Relaxed structures: BiSb7Te12

Biaxial strain was applied to BiSb7Te12 in the (0001) plane. Positive strain is tensile. The atoms and the rest of the lattice relaxed, so that the only stress is the imposed one.

BiSb7Te12 (R3m), -1% biaxial strain in the (0001) plane, relaxed in PBE+D3(BJ) (VASP):
{"group": "R3m", "cell": {"a": 8.49, "c": 30.178}, "sites": [["Bi", "3a", 0, 0, 0.3983], ["Sb", "3a", 0, 0, 0.5986], ["Sb", "9b", 0.0002, 0.5001, 0.6016], ["Sb", "9b", 0.1674, 0.3348, 0.7326], ["Te", "3a", 0, 0, 0.0004], ["Te", "3a", 0, 0, 0.2117], ["Te", "3a", 0, 0, 0.7896], ["Te", "9b", 0.0068, 0.5034, 0.7906], ["Te", "9b", 0.1677, 0.3354, 0.5432], ["Te", "9b", 0.1691, 0.3382, 0.3325]]}

BiSb7Te12 (R3m), +1% biaxial strain in the (0001) plane, relaxed in PBE+D3(BJ) (VASP):
{"group": "R3m", "cell": {"a": 8.661, "c": 29.526}, "sites": [["Bi", "3a", 0, 0, 0.3986], ["Sb", "3a", 0, 0, 0.5984], ["Sb", "9b", 0.0001, 0.5001, 0.6013], ["Sb", "9b", 0.1674, 0.3347, 0.7329], ["Te", "3a", 0, 0, 0.0003], ["Te", "3a", 0, 0, 0.2114], ["Te", "3a", 0, 0, 0.7899], ["Te", "9b", 0.007, 0.5035, 0.7909], ["Te", "9b", 0.1676, 0.3351, 0.5429], ["Te", "9b", 0.1689, 0.3379, 0.3325]]}

BiSb7Te12 (R3m), +2% biaxial strain in the (0001) plane, relaxed in PBE+D3(BJ) (VASP):
{"group": "R3m", "cell": {"a": 8.747, "c": 29.217}, "sites": [["Bi", "3a", 0, 0, 0.6013], ["Sb", "3a", 0, 0, 0.4017], ["Sb", "9b", 0.0014, 0.5007, 0.6004], ["Sb", "9b", 0.1667, 0.3334, 0.7321], ["Te", "3a", 0, 0, 0.21], ["Te", "3a", 0, 0, 0.7886], ["Te", "3a", 0, 0, 0.9997], ["Te", "9b", 0.0016, 0.5008, 0.7905], ["Te", "9b", 0.0042, 0.5021, 0.0008], ["Te", "9b", 0.1703, 0.3406, 0.5425]]}

BiSb7Te12 (R3m), +2% biaxial strain in the (0001) plane, other dimensions held, relaxed in PBE+D3(BJ) (VASP):
{"group": "R3m", "cell": {"a": 8.747, "c": 29.849}, "sites": [["Bi", "3a", 0, 0, 0.602], ["Sb", "3a", 0, 0, 0.401], ["Sb", "9b", 0.0001, 0.5001, 0.3981], ["Sb", "9b", 0.0016, 0.5008, 0.601], ["Te", "3a", 0, 0, 0.2116], ["Te", "3a", 0, 0, 0.7873], ["Te", "3a", 0, 0, 0.9997], ["Te", "9b", 0.0016, 0.5008, 0.789], ["Te", "9b", 0.004, 0.502, 0.0008], ["Te", "9b", 0.1704, 0.3408, 0.544]]}
